Relaxed structures: GeSe

In a sheet of strained GeSe, one Ge atom in 16 was replaced by C or Al. All runs used one cell of 32 atoms, in which the atoms relaxed at a fixed lattice.

A sheet of GeSe, under +0.75% of biaxial strain in its plane, relaxed in LDA (GPAW):
32
Lattice="10.1639 7.4892 0 -10.1639 7.4892 0 0 0 16.3026" pbc="T T F"
Se 1.676 1.872 6.739
Se -1.676 3.745 6.739
Se 1.676 5.617 6.739
Se -1.676 7.489 6.739
Se 8.488 7.489 6.739
Se 1.676 9.362 6.739
Se -1.676 11.234 6.739
Se 1.676 13.106 6.739
Ge -3.973 3.745 7.949
Ge -6.191 5.617 7.949
Ge 3.973 5.617 7.949
Ge -3.973 7.489 7.949
Ge 6.191 7.489 7.949
Ge -6.191 9.362 7.949
Ge 3.973 9.362 7.949
Ge -3.973 11.234 7.949
Ge -1.109 1.872 8.353
Ge 1.109 3.745 8.353
Ge -1.109 5.617 8.353
Ge -9.055 7.489 8.353
Ge 1.109 7.489 8.353
Ge -1.109 9.362 8.353
Ge 1.109 11.234 8.353
Ge -1.109 13.106 8.353
Se 3.406 3.745 9.563
Se -3.406 5.617 9.563
Se 6.758 5.617 9.563
Se -6.758 7.489 9.563
Se 3.406 7.489 9.563
Se -3.406 9.362 9.563
Se 6.758 9.362 9.563
Se 3.406 11.234 9.563

C substituting for Ge in a sheet of GeSe, under +0.75% of biaxial strain in its plane, 1 in 16, relaxed in LDA (GPAW):
32
Lattice="10.1639 7.4892 0 -10.1639 7.4892 0 0 0 16.3026" pbc="T T F"
Se -1.645 3.84 6.495
Se 8.42 7.501 6.489
Se -1.806 11.213 6.609
Se 1.477 1.871 6.843
Se -2.173 7.487 6.948
Se 1.462 13.095 6.871
Se 1.442 5.713 6.995
Se 1.368 9.319 6.97
Ge -3.893 3.878 7.544
Ge 6.243 7.544 7.68
Ge -5.396 8.574 7.834
Ge -4.072 11.166 7.787
Ge -0.906 1.91 7.984
Ge -6.127 5.582 8.102
Ge 4.146 9.403 8.116
Ge -1.074 13.136 8.089
Ge -0.892 5.532 8.209
Ge 4.11 5.636 8.206
Ge -1.008 9.431 8.179
C -3.632 7.504 8.253
Ge -8.985 7.514 8.507
Ge 1.308 3.7 8.574
Ge 1.094 11.281 8.553
Ge 1.18 7.531 8.73
Se -3.707 5.833 9.291
Se 6.549 9.552 9.252
Se 6.567 5.677 9.362
Se -3.588 9.123 9.485
Se 3.471 3.773 9.642
Se -6.757 7.49 9.63
Se 3.475 7.588 9.714
Se 3.347 11.253 9.659

Al substituting for Ge in a sheet of GeSe, under +0.75% of biaxial strain in its plane, 1 in 16, relaxed in LDA (GPAW):
32
Lattice="10.1639 7.4892 0 -10.1639 7.4892 0 0 0 16.3026" pbc="T T F"
Se -1.746 3.741 6.677
Se 1.688 5.61 6.687
Se -2.088 7.489 6.714
Se 8.527 7.489 6.675
Se 1.688 9.368 6.687
Se -1.746 11.237 6.677
Se 1.818 1.837 6.799
Se 1.818 13.142 6.799
Ge 6.192 7.489 7.832
Ge -4.01 3.823 7.947
Ge 4.002 5.569 7.868
Ge 4.002 9.409 7.868
Ge -4.01 11.155 7.947
Ge -6.156 5.844 8.148
Ge -6.156 9.134 8.148
Ge -1.126 5.643 8.226
Ge -1.126 9.335 8.226
Ge -1.135 1.897 8.289
Ge 1.18 3.754 8.339
Al -3.941 7.489 8.294
Ge 1.183 7.489 8.314
Ge 1.18 11.225 8.339
Ge -1.135 13.081 8.289
Ge -9.15 7.489 8.364
Se 6.725 5.617 9.471
Se 3.477 7.489 9.459
Se 6.725 9.361 9.471
Se 3.449 3.795 9.553
Se 3.449 11.183 9.553
Se -3.289 5.572 9.671
Se -3.289 9.407 9.671
Se -7.001 7.489 9.838
